Relaxed structures: Mg2Ga3AlO8

One point defect at a time was put into Mg2Ga3AlO8: O vacancy (next to 2 Ga and 2 Mg); O vacancy (next to 1 Al and 3 Ga); Mg-on-Ga antisite. The perfect cell has 28 atoms. Its lattice was held, and the atoms relaxed.

Mg2Ga3AlO8 (R3m), relaxed in r2SCAN+rVV10:
{"group": "R3m", "cell": {"a": 5.832, "c": 14.241}, "sites": [["Al", "3a", 0, 0, 0.8794], ["Ga", "9b", 0.0072, 0.5036, 0.0011], ["Mg", "3a", 0, 0, 0.1214], ["Mg", "3a", 0, 0, 0.499], ["O", "3a", 0, 0, 0.2578], ["O", "3a", 0, 0, 0.7482], ["O", "9b", 0.0081, 0.504, 0.2542], ["O", "9b", 0.1788, 0.3576, 0.0761]]}

A neutral O vacancy (next to 2 Ga and 2 Mg) in Mg2Ga3AlO8 (R3m), 28-atom cell, relaxed in r2SCAN:
27
Lattice="-5.8439 0 0 -2.922 -5.061 0 0 3.374 9.5154" pbc="T T T"
Ga -4.36 -2.49 0.02
Ga -1.51 -2.49 0.007
Ga -2.94 -0.02 0.007
O -5.854 -3.348 1.129
O -2.93 -3.235 1.079
O -4.281 -0.891 1.074
O -1.571 -0.881 1.061
Mg -5.849 0.009 1.75
Mg -2.892 -1.646 2.378
Al -5.861 -3.38 3
O -2.971 -0.002 3.546
O -7.358 -2.545 3.626
O -4.37 -2.513 3.625
O -5.844 -0.053 3.703
Ga -4.284 -0.735 4.697
Ga -0.09 1.602 4.736
Ga -6.946 -1.132 5.035
O -1.382 0.712 5.843
O -4.525 0.771 5.85
O -3.023 -1.729 5.929
Mg -2.926 1.709 6.446
Mg -5.857 0.082 7.156
Al -2.95 -1.667 7.785
O -7.287 -0.807 8.367
O -4.45 -0.803 8.362
O -5.857 1.678 8.39
O -2.935 1.708 8.409

A neutral O vacancy (next to 2 Ga and 2 Mg) in Mg2Ga3AlO8 (R3m), 28-atom cell, relaxed in PBEsol:
27
Lattice="-5.8594 0 0 -2.9297 -5.0744 0 0 3.3829 9.5363" pbc="T T T"
Ga -4.37 -2.496 0.019
Ga -1.514 -2.497 0.006
Ga -2.946 -0.022 0.007
O -5.868 -3.361 1.134
O -2.937 -3.244 1.08
O -4.29 -0.895 1.08
O -1.574 -0.885 1.065
Mg -5.863 0.008 1.747
Mg -2.9 -1.655 2.383
Al -5.875 -3.397 3.013
O -7.38 -2.558 3.63
O -4.382 -2.518 3.636
O -2.963 -0.014 3.568
O -5.859 -0.05 3.707
Ga -4.303 -0.739 4.712
Ga -0.086 1.608 4.75
Ga -6.988 -1.116 5.031
O -3.033 -1.734 5.942
O -1.386 0.721 5.858
O -4.536 0.776 5.864
Mg -2.934 1.732 6.452
Mg -5.873 0.079 7.171
Al -2.957 -1.672 7.806
O -7.303 -0.809 8.383
O -4.463 -0.806 8.379
O -5.871 1.679 8.411
O -2.942 1.714 8.423

A neutral O vacancy (next to 2 Ga and 2 Mg) in Mg2Ga3AlO8 (R3m), 28-atom cell, relaxed in r2SCAN+rVV10:
27
Lattice="-5.8319 0 0 -2.9159 -5.0505 0 0 3.367 9.494" pbc="T T T"
Ga -4.351 -2.485 0.018
Ga -1.506 -2.486 0.006
Ga -2.933 -0.02 0.007
O -5.841 -3.344 1.127
O -2.924 -3.23 1.077
O -4.273 -0.889 1.074
O -1.567 -0.88 1.06
Mg -5.837 0.008 1.745
Mg -2.887 -1.646 2.373
Al -5.847 -3.379 2.994
O -2.956 -0.009 3.548
O -7.343 -2.542 3.616
O -4.36 -2.508 3.616
O -5.834 -0.05 3.692
Ga -4.283 -0.74 4.692
Ga -0.086 1.601 4.726
Ga -6.946 -1.118 5.015
O -1.381 0.715 5.831
O -4.514 0.773 5.838
O -3.013 -1.725 5.915
Mg -2.92 1.718 6.428
Mg -5.845 0.079 7.138
Al -2.943 -1.663 7.768
O -7.271 -0.805 8.348
O -4.441 -0.802 8.342
O -5.845 1.673 8.372
O -2.929 1.705 8.387

A neutral O vacancy (next to 1 Al and 3 Ga) in Mg2Ga3AlO8 (R3m), 28-atom cell, relaxed in r2SCAN:
27
Lattice="-5.8439 0 0 -2.922 -5.061 0 0 3.374 9.5154" pbc="T T T"
Ga -4.379 -2.528 0.016
Ga -1.465 -2.528 0.016
Ga -2.922 -0.005 0.016
O -2.922 -3.256 1.086
O -4.281 -0.903 1.086
O -1.563 -0.903 1.086
Mg -5.844 0 1.738
Mg -2.922 -1.687 2.35
Al -5.844 -3.374 3.137
O -7.345 -2.507 3.635
O -4.342 -2.507 3.635
O -2.922 -0.047 3.635
O -5.844 0 3.689
Ga -7.272 -0.824 4.782
Ga -4.416 -0.824 4.782
Ga -5.844 1.649 4.782
O -5.844 -1.573 5.837
O -4.482 0.787 5.837
O -1.362 0.787 5.837
O -2.922 -1.687 5.895
Mg -2.922 1.687 6.534
Mg -5.844 0 7.118
Al -2.922 -1.687 7.765
O -7.281 -0.83 8.337
O -4.406 -0.83 8.337
O -5.844 1.66 8.337
O -2.922 1.687 8.474

A neutral O vacancy (next to 1 Al and 3 Ga) in Mg2Ga3AlO8 (R3m), 28-atom cell, relaxed in PBEsol:
27
Lattice="-5.8594 0 0 -2.9297 -5.0744 0 0 3.3829 9.5363" pbc="T T T"
Ga -4.388 -2.533 0.015
Ga -1.472 -2.533 0.015
Ga -2.93 -0.008 0.015
O -2.93 -3.264 1.089
O -4.292 -0.905 1.089
O -1.568 -0.905 1.089
Mg -5.859 0 1.741
Mg -2.93 -1.691 2.357
Al -5.859 -3.383 3.141
O -7.368 -2.512 3.642
O -4.351 -2.512 3.642
O -2.93 -0.05 3.642
O -5.859 0 3.696
Ga -7.291 -0.826 4.792
Ga -4.428 -0.826 4.792
Ga -5.859 1.653 4.792
O -2.93 -1.691 5.909
O -5.859 -1.577 5.852
O -4.494 0.788 5.852
O -1.365 0.788 5.852
Mg -2.93 1.691 6.543
Mg -5.859 0 7.134
Al -2.93 -1.691 7.786
O -7.298 -0.831 8.357
O -4.421 -0.831 8.357
O -5.859 1.661 8.357
O -2.93 1.691 8.49

A neutral O vacancy (next to 1 Al and 3 Ga) in Mg2Ga3AlO8 (R3m), 28-atom cell, relaxed in r2SCAN+rVV10:
27
Lattice="-5.8319 0 0 -2.9159 -5.0505 0 0 3.367 9.494" pbc="T T T"
Ga -4.371 -2.523 0.018
Ga -1.461 -2.523 0.018
Ga -2.916 -0.004 0.018
O -2.916 -3.25 1.085
O -4.273 -0.9 1.085
O -1.559 -0.9 1.085
Mg -5.832 0 1.736
Mg -2.916 -1.684 2.347
Al -5.832 -3.367 3.114
O -7.33 -2.502 3.624
O -4.333 -2.502 3.624
O -2.916 -0.047 3.624
O -5.832 0 3.679
Ga -7.258 -0.823 4.77
Ga -4.406 -0.823 4.77
Ga -5.832 1.646 4.77
O -5.832 -1.57 5.826
O -4.472 0.785 5.826
O -1.36 0.785 5.826
O -2.916 -1.684 5.882
Mg -2.916 1.684 6.519
Mg -5.832 0 7.102
Al -2.916 -1.684 7.748
O -7.265 -0.827 8.321
O -4.399 -0.827 8.321
O -5.832 1.655 8.321
O -2.916 1.684 8.454

A neutral Mg-on-Ga antisite in Mg2Ga3AlO8 (R3m), 28-atom cell, spin-polarized, relaxed in r2SCAN:
28
Lattice="-5.8439 0 0 -2.922 -5.061 0 0 3.374 9.5154" pbc="T T T"
Ga -4.352 -2.513 0.026
Ga -1.491 -2.512 0.021
Ga -2.921 -0.035 0.021
O -2.924 -3.251 1.083
O -4.277 -0.907 1.083
O -1.566 -0.904 1.088
O -5.846 -3.375 1.15
Mg -5.839 0.003 1.743
Mg -2.924 -1.688 2.367
Al -5.882 -3.396 3.022
O -7.36 -2.554 3.59
O -4.382 -2.53 3.647
O -2.97 -0.036 3.59
O -5.806 0.022 3.671
Ga -4.406 -0.794 4.736
Mg -1.457 -0.841 4.701
Ga -5.813 1.642 4.736
O -4.471 0.792 5.849
O -2.974 -1.717 5.948
O -5.802 -1.543 5.888
O -1.315 0.808 5.888
Mg -2.919 1.689 6.516
Mg -5.806 0.022 7.145
Al -2.932 -1.693 7.794
O -7.271 -0.824 8.379
O -4.413 -0.819 8.404
O -5.838 1.648 8.404
O -2.919 1.688 8.451

A neutral Mg-on-Ga antisite in Mg2Ga3AlO8 (R3m), 28-atom cell, spin-polarized, relaxed in PBEsol:
28
Lattice="-5.8594 0 0 -2.9297 -5.0744 0 0 3.3829 9.5363" pbc="T T T"
Ga -4.367 -2.521 0.02
Ga -1.497 -2.522 0.018
Ga -2.932 -0.036 0.018
O -2.933 -3.259 1.083
O -4.289 -0.911 1.083
O -1.571 -0.907 1.091
O -5.864 -3.386 1.151
Mg -5.854 0.003 1.745
Mg -2.931 -1.692 2.378
Al -5.892 -3.402 3.036
O -7.377 -2.558 3.605
O -4.38 -2.529 3.629
O -2.974 -0.035 3.605
O -5.82 0.023 3.682
Mg -7.317 -0.842 4.755
Ga -4.42 -0.817 4.762
Ga -5.847 1.655 4.762
O -5.798 -1.557 5.89
O -4.485 0.793 5.869
O -1.318 0.832 5.89
O -2.957 -1.707 5.961
Mg -2.911 1.702 6.516
Mg -5.85 0.005 7.147
Al -2.945 -1.7 7.806
O -7.296 -0.829 8.4
O -4.433 -0.823 8.419
O -5.859 1.647 8.419
O -2.93 1.691 8.465

A neutral Mg-on-Ga antisite in Mg2Ga3AlO8 (R3m), 28-atom cell, spin-polarized, relaxed in r2SCAN+rVV10:
28
Lattice="-5.8319 0 0 -2.9159 -5.0505 0 0 3.367 9.494" pbc="T T T"
Ga -4.343 -2.508 0.025
Ga -1.487 -2.508 0.021
Ga -2.915 -0.034 0.021
O -5.834 -3.368 1.146
O -2.918 -3.245 1.082
O -4.269 -0.905 1.082
O -1.561 -0.902 1.087
Mg -5.826 0.003 1.741
Mg -2.918 -1.685 2.363
Al -5.87 -3.389 3.014
O -7.346 -2.548 3.581
O -4.372 -2.524 3.638
O -2.963 -0.037 3.581
O -5.795 0.021 3.663
Ga -4.396 -0.794 4.727
Mg -1.455 -0.84 4.692
Ga -5.801 1.64 4.727
O -4.462 0.791 5.839
O -2.967 -1.713 5.931
O -5.792 -1.541 5.874
O -1.315 0.805 5.874
Mg -2.913 1.685 6.501
Mg -5.795 0.021 7.129
Al -2.925 -1.689 7.773
O -7.255 -0.821 8.359
O -4.404 -0.817 8.385
O -5.826 1.645 8.385
O -2.913 1.685 8.43
